Relaxed structures: Cs2PbSnBr6

In Cs2PbSnBr6 at 4 GPa, every Cs atom was replaced by K, Rb or Tl. Each began in the structure of Cs2PbSnBr6, and the atoms and the lattice relaxed at 4 GPa within its symmetry.

K2PbSnBr6 (P4/m), at 4 GPa, relaxed in LDA (VASP):
{"group": "P4/m", "cell": {"a": 7.436, "c": 5.57}, "sites": [["Br", "1a", 0, 0, 0], ["Br", "1c", 0.5, 0.5, 0], ["Br", "4k", 0.1553, 0.3386, 0.5], ["K", "2e", 0, 0.5, 0], ["Pb", "1d", 0.5, 0.5, 0.5], ["Sn", "1b", 0, 0, 0.5]]}

Rb2PbSnBr6 (P4/m), at 4 GPa, relaxed in LDA (VASP):
{"group": "P4/m", "cell": {"a": 7.465, "c": 5.63}, "sites": [["Br", "1a", 0, 0, 0], ["Br", "1c", 0.5, 0.5, 0], ["Br", "4k", 0.1594, 0.3345, 0.5], ["Pb", "1d", 0.5, 0.5, 0.5], ["Rb", "2e", 0, 0.5, 0], ["Sn", "1b", 0, 0, 0.5]]}

Tl2PbSnBr6 (P4/m), at 4 GPa, relaxed in LDA (VASP):
{"group": "P4/m", "cell": {"a": 7.413, "c": 5.577}, "sites": [["Br", "1a", 0, 0, 0], ["Br", "1c", 0.5, 0.5, 0], ["Br", "4k", 0.1551, 0.3385, 0.5], ["Pb", "1d", 0.5, 0.5, 0.5], ["Sn", "1b", 0, 0, 0.5], ["Tl", "2e", 0, 0.5, 0]]}
